Relaxed structures: HgZn2SeTe2

In HgZn2SeTe2, every Zn atom was replaced by Be, Mg or Cd. Each began in the structure of HgZn2SeTe2, and the atoms and the lattice relaxed within its symmetry.

HgCd2SeTe2 (Imm2), held on the lattice of HgZn2SeTe2, relaxed in PBEsol (VASP):
{"group": "Imm2", "cell": {"a": 4.286, "b": 4.314, "c": 18.274}, "sites": [["Cd", "2b", 0, 0.5, 0.1668], ["Cd", "2b", 0, 0.5, 0.8409], ["Hg", "2b", 0, 0.5, 0.4919], ["Se", "2a", 0, 0, 0.4156], ["Te", "2a", 0, 0, 0.0805], ["Te", "2a", 0, 0, 0.7543]]}
